Trigonal Pt3NiAl5 from first principles

The starting structure is that of PtAl2 (Fm-3m), with 1/6 of the Al replaced by Ni in one ordered arrangement.

How was it computed?
r2SCAN: meta-GGA DFT (our DFT code), gave the structure
HSE06: hybrid DFT (our DFT code), at the r2SCAN geometry
PBEsol: plane-wave DFT (our DFT code), relaxed for itself
PET-OMat-S: machine-learned potential, relaxed for itself

Computing times, on virtual CPUs of a shared AMD EPYC server
Method | k-points | One run
r2SCAN (our DFT code) | 9×9×3 | 45 s on 1 CPU
r2SCAN (VASP) | 9×9×3 | not given
PBEsol (our DFT code) | 9×9×3 | 27 s on 1 CPU
r2SCAN (our DFT code, second run) | 9×9×3 | 30 s on 1 CPU
MS-B86bl (VASP) | 9×9×3 | not given
HSE06 (our DFT code) | 9×9×3 | 78 s on 4 CPUs
PET-OMat-S | n/a | under 1 s on 1 CPU
One run is the wall time to compute the 9-atom cell from scratch, at fixed geometry with those k-points, plus any analysis of its bands, orbitals and charges, which differs between methods.

The properties listed below are for a state with no moment on Ni. HSE06 tends to make a metal's bands too wide and its moments too large, so a GGA is often nearer to measurement. The density of states is a broadened average over interpolated bands, and can be 20% or more from the value at the Fermi level itself.

Where are the atoms?
The crystal is trigonal (P3m1). Its primitive cell in fractional coordinates:
a, b, c = 4.147, 4.147, 10.096 Å; α, β, γ = 90°, 90°, 120°
Al 0.6667 0.3333 0.085
Al 0 0 0.2504
Al 0.3333 0.6667 0.4234
Al 0 0 0.7378
Al 0.3333 0.6667 0.9168
Ni 0.6667 0.3333 0.5849
Pt 0 0 0.9985
Pt 0.6667 0.3333 0.3344
Pt 0.3333 0.6667 0.6688

What is known of its stability?
At 0 K, PBEsol finds no imaginary vibration at the zone centre.

What does the calculation predict?
Property | r2SCAN | HSE06 | PBEsol | PET-OMat-S
Formation energy (eV/atom) | −0.787 | n/a | −0.702 | −0.744
Volume per atom (Å³) | 16.70 | n/a | 16.61 | 17.09
Bulk modulus (GPa) | n/a | n/a | 144 | 129
Density of states at E_F (states/eV per atom) | 0.46 | 0.36 | 0.49 | n/a
Highest phonon at Γ (cm⁻¹) | n/a | n/a | 310 | 299

It has no band gap in r2SCAN. It has none in HSE06 either. The force field EAM has no result, as it relaxes the parent to another structure.